Pt4Ni2Pd3 (Immm)

This crystal was modelled from Ir4Ni5 (I4/mmm) by replacing 60% of the Ni by Pd in an ordered pattern, then replacing Ir by Pt.

How was it computed?
The geometry is from r2SCAN (our DFT code, 500 eV cutoff) under symmetry constraints. Single-point runs followed with MS0 (VASP). Values from PBEsol (our DFT code) and the machine-learned potential MACE-MPA-0 follow a separate relaxation.

Computing times, on virtual CPUs of a shared AMD EPYC server
Method | k-points | One run
r2SCAN (our DFT code) | 10×10×10 | 3.6 min on 2 CPUs
r2SCAN (VASP) | 10×10×10 | not given
PBEsol (our DFT code) | 10×10×10 | 1.9 min on 2 CPUs
r2SCAN (our DFT code, second run) | 10×10×10 | 2.5 min on 2 CPUs
MS0 (VASP) | 10×10×10 | not given
MACE-MPA-0 | n/a | under 1 s on 1 CPU
PBEsol+DMFT (w2dynamics) | 10×10×10 | not given
One run is the wall time to compute the 9-atom cell from scratch, at fixed geometry with those k-points, plus any analysis of its bands, orbitals and charges, which differs between methods. DMFT's k-points and times are for primitive cells, which can have fewer atoms, and one run covers its bands and all the iterations of its loop.

r2SCAN tends to overstate a metal's moments. MS0 is the first meta-GGA “made simple”. The density of states is a broadened average over interpolated bands, and can be 20% or more from the value at the Fermi level itself. The spins were started parallel, and another order may lie lower.

Where are the atoms?
data_Pt4Ni2Pd3
_symmetry_space_group_name_H-M 'Immm'
_symmetry_Int_Tables_number 71
_cell_length_a 3.857
_cell_length_b 8.157
_cell_length_c 8.207
_cell_angle_alpha 90
_cell_angle_beta 90
_cell_angle_gamma 90
loop_
_atom_site_label
_atom_site_fract_x
_atom_site_fract_y
_atom_site_fract_z
Pd1 0 0 0
Ni1 0 0 0.3341
Pd2 0 0.34 0
Pt1 0 0.332 0.3296

What does the calculation predict?
Property | r2SCAN | PBEsol | MACE-MPA-0 | MS0
Formation energy (eV/atom) | −0.045 | −0.016 | −0.031 | n/a
Spin moment per atom (μB) | 0.42 | 0.36 | n/a | 0.37
Volume per atom (Å³) | 14.34 | 13.96 | 14.62 | n/a
Bulk modulus (GPa) | n/a | n/a | 206 | n/a
Density of states at E_F (states/eV per atom) | 1.06 | 1.62 | n/a | 0.86

It has no band gap in r2SCAN, and the states at the Fermi level are mainly Pt d, Pd d and Ni d. Dynamical mean-field theory (PBEsol+DMFT in w2dynamics; U = 8.5 eV and J = 0.93 eV on Ni d; U = 5.1 eV and J = 0.7 eV on Pd d) describes the paramagnet at 600 K. Such results depend on U and J. The paramagnet is a Fermi liquid. It has a mass enhancement of 1.6 and no large unscreened d moment.

What is known of its stability?
At 0 K, MACE-MPA-0 finds no imaginary vibration in a supercell of 72 atoms.